Relaxed structures: Nb8Mo

In Nb8Mo, every Mo atom was replaced by Mn or Re. Each began in the structure of Nb8Mo, and the atoms and the lattice relaxed within its symmetry.

Nb8Mo (I4/mmm), relaxed in PBEsol (our DFT code):
{"group": "I4/mmm", "cell": {"a": 9.772, "c": 3.245}, "sites": [["Mo", "2a", 0, 0, 0], ["Nb", "8h", 0.1632, 0.1632, 0.5], ["Nb", "8i", 0, 0.333, 0]]}

Nb8Mo (I4/mmm), relaxed in vdW-DF3-opt2 (Quantum ESPRESSO):
{"group": "I4/mmm", "cell": {"a": 9.819, "c": 3.261}, "sites": [["Mo", "2a", 0, 0, 0], ["Nb", "8h", 0.1633, 0.1633, 0.5], ["Nb", "8i", 0, 0.3329, 0]]}

Nb8Mo (I4/mmm), relaxed in HSE12s (our DFT code):
{"group": "I4/mmm", "cell": {"a": 9.836, "c": 3.257}, "sites": [["Mo", "2a", 0, 0, 0], ["Nb", "8h", 0.1616, 0.1616, 0.5], ["Nb", "8i", 0, 0.334, 0]]}

Nb8Mo (I4/mmm), relaxed in HSE06 (our DFT code):
{"group": "I4/mmm", "cell": {"a": 9.837, "c": 3.257}, "sites": [["Mo", "2a", 0, 0, 0], ["Nb", "8h", 0.1619, 0.1619, 0.5], ["Nb", "8i", 0, 0.334, 0]]}

Nb8Mn (I4/mmm), relaxed in HSE12s (our DFT code):
{"group": "I4/mmm", "cell": {"a": 9.742, "c": 3.238}, "sites": [["Mn", "2a", 0, 0, 0], ["Nb", "8h", 0.1567, 0.1567, 0.5], ["Nb", "8i", 0, 0.3305, 0]]}

Nb8Re (I4/mmm), relaxed in vdW-DF3-opt2 (Quantum ESPRESSO):
{"group": "I4/mmm", "cell": {"a": 9.813, "c": 3.239}, "sites": [["Nb", "8h", 0.1626, 0.1626, 0.5], ["Nb", "8i", 0, 0.332, 0], ["Re", "2a", 0, 0, 0]]}

Nb8Re (I4/mmm), relaxed in HSE12s (our DFT code):
{"group": "I4/mmm", "cell": {"a": 9.82, "c": 3.239}, "sites": [["Nb", "8h", 0.1614, 0.1614, 0.5], ["Nb", "8i", 0, 0.333, 0], ["Re", "2a", 0, 0, 0]]}

Nb8Re (I4/mmm), relaxed in HSE06 (our DFT code):
{"group": "I4/mmm", "cell": {"a": 9.823, "c": 3.24}, "sites": [["Nb", "8h", 0.1617, 0.1617, 0.5], ["Nb", "8i", 0, 0.3331, 0], ["Re", "2a", 0, 0, 0]]}
